Relaxed structures: TaVO5

In TaVO5, every O atom was replaced by S or Se. Each began in the structure of TaVO5, and the atoms and the lattice relaxed within its symmetry.

TaVO5 (P21/m), relaxed in optB86b-vdW (VASP):
{"group": "P2_1/m", "cell": {"a": 3.921, "b": 3.729, "c": 12.45, "beta": 90.01}, "sites": [["O", "2e", 0.0001, 0.25, 0.5657], ["O", "2e", 0.0071, 0.25, 0.233], ["O", "2e", 0.0088, 0.75, 0.0651], ["O", "2e", 0.49, 0.75, 0.6119], ["O", "2e", 0.4949, 0.75, 0.9079], ["Ta", "2e", 0.0305, 0.25, 0.3862], ["V", "2e", 0.095, 0.25, 0.0924]]}

TaVS5 (P21/m), relaxed in optB86b-vdW (VASP):
{"group": "P2_1/m", "cell": {"a": 5.835, "b": 4.387, "c": 14.244, "beta": 90.13}, "sites": [["S", "2e", 0.012, 0.25, 0.934], ["S", "2e", 0.0376, 0.75, 0.759], ["S", "2e", 0.0579, 0.25, 0.5746], ["S", "2e", 0.4592, 0.25, 0.104], ["S", "2e", 0.475, 0.25, 0.3873], ["Ta", "2e", 0.1067, 0.25, 0.3956], ["V", "2e", 0.1148, 0.25, 0.097]]}

TaVS5 (P21/m), relaxed in r2SCAN (VASP):
{"group": "P2_1/m", "cell": {"a": 6.101, "b": 4.417, "c": 14.205, "beta": 90.07}, "sites": [["S", "2e", 0.0088, 0.25, 0.9343], ["S", "2e", 0.0385, 0.75, 0.7591], ["S", "2e", 0.0493, 0.25, 0.574], ["S", "2e", 0.4365, 0.25, 0.1057], ["S", "2e", 0.4523, 0.25, 0.3851], ["Ta", "2e", 0.1029, 0.25, 0.395], ["V", "2e", 0.1092, 0.25, 0.0968]]}
